Relaxed structures: NaScSi2O6

In NaScSi2O6, every Sc atom was replaced by Al or In. Each began in the structure of NaScSi2O6, and the atoms and the lattice relaxed within its symmetry.

NaScSi2O6 (C2/c), relaxed in PBEsol (GPAW):
{"group": "C2/c", "cell": {"a": 9.893, "b": 9.054, "c": 5.383, "beta": 107.35}, "sites": [["Na", "4e", 0, 0.3016, 0.25], ["O", "8f", 0.1166, 0.0791, 0.1446], ["O", "8f", 0.1409, 0.2493, 0.6943], ["O", "8f", 0.1483, 0.4932, 0.9796], ["Sc", "4e", 0, 0.1032, 0.75], ["Si", "8f", 0.2096, 0.4121, 0.7571]]}

NaAlSi2O6 (C2/c), relaxed in PBEsol (GPAW):
{"group": "C2/c", "cell": {"a": 9.502, "b": 8.613, "c": 5.261, "beta": 107.65}, "sites": [["Al", "4e", 0, 0.0931, 0.75], ["Na", "4e", 0, 0.3012, 0.25], ["O", "8f", 0.1078, 0.0765, 0.1279], ["O", "8f", 0.1396, 0.2348, 0.7074], ["O", "8f", 0.1453, 0.4926, 0.9954], ["Si", "8f", 0.2101, 0.4058, 0.7748]]}

NaInSi2O6 (C2/c), relaxed in PBEsol (GPAW):
{"group": "C2/c", "cell": {"a": 9.966, "b": 9.149, "c": 5.412, "beta": 107.4}, "sites": [["In", "4e", 0, 0.1048, 0.75], ["Na", "4e", 0, 0.3025, 0.25], ["O", "8f", 0.1181, 0.0805, 0.152], ["O", "8f", 0.1433, 0.2523, 0.6781], ["O", "8f", 0.1495, 0.4872, 0.9819], ["Si", "8f", 0.2084, 0.413, 0.7525]]}

NaAlSi2O6 (C2/c), held on the lattice of NaScSi2O6, relaxed in PBEsol (GPAW):
{"group": "C2/c", "cell": {"a": 9.893, "b": 9.054, "c": 5.383, "beta": 107.35}, "sites": [["Al", "4e", 0, 0.1042, 0.75], ["Na", "4e", 0, 0.3014, 0.25], ["O", "8f", 0.1085, 0.074, 0.1159], ["O", "8f", 0.1373, 0.2468, 0.7205], ["O", "8f", 0.1556, 0.498, 0.0049], ["Si", "8f", 0.2141, 0.4083, 0.7861]]}
